Orthorhombic TaMoTi2O8 from first principles

This crystal was modelled from WTiO4 (I-4m2; itself made from TiO2 by substitution) by replacing W by Ta, then replacing 50% of the Ta by Mo in an ordered pattern.

PBE: plane-wave DFT (Quantum ESPRESSO), gave the structure
MACE-MPA-0: machine-learned potential, relaxed for itself
r2SCAN: meta-GGA DFT (VASP), at the PBE geometry
LDA: plane-wave DFT (VASP), at the PBE geometry

Computing times, on virtual CPUs of a shared server
Method | k-points | One run
PBE (Quantum ESPRESSO) | 6×7×7 | 3.5 min on 16 CPUs
LDA (VASP) | 6×7×7 | not given
r2SCAN (VASP) | 6×7×7 | not given
MACE-MPA-0 | n/a | under 1 s on 1 CPU
One run is the wall time to compute the 12-atom cell from scratch, at fixed geometry with those k-points, plus any analysis of its bands, orbitals and charges, which differs between methods.

The density of states is a broadened average over interpolated bands, and can be 20% or more from the value at the Fermi level itself. PBE often misses the gap of magnetic compounds like this one. The spins were started parallel, and another order may lie lower.

The crystal is orthorhombic, C222 (No. 21), with a = 5.555 Å, b = 9.690 Å, c = 5.558 Å. Its sites are O 4h (0, 0.214, 1/2), 4g (0, 0.291, 0), 8l (0.246, 0.542, 0.246); Ti 4k (1/4, 1/4, 0.742); Mo 2d (0, 0, 1/2); Ta 2b (0, 1/2, 0).

At 0 K, MACE-MPA-0 finds it unstable, with imaginary vibration at the zone centre (down to 99i cm⁻¹). Its PBE energy of mixing from TaTiO4 and MoTiO4 in the I-4m2 structure is −24 meV/atom.

Formation energy (eV/atom): PBE gives −2.620
Spin moment per atom (μB): PBE gives 0.24, r2SCAN gives 0.25, LDA gives 0.22
Volume per atom (Å³): PBE gives 12.47, MACE-MPA-0 gives 12.90
Density of states within 0.4 eV of E_F (states/eV per atom): PBE gives 0.39, r2SCAN gives 0.26, LDA gives 0.51

It has no band gap in PBE, and the states at the Fermi level are mainly Mo d and Ti d. Local-orbital PBE in the program CP2K has no result, as it didn't converge within the allowed steps.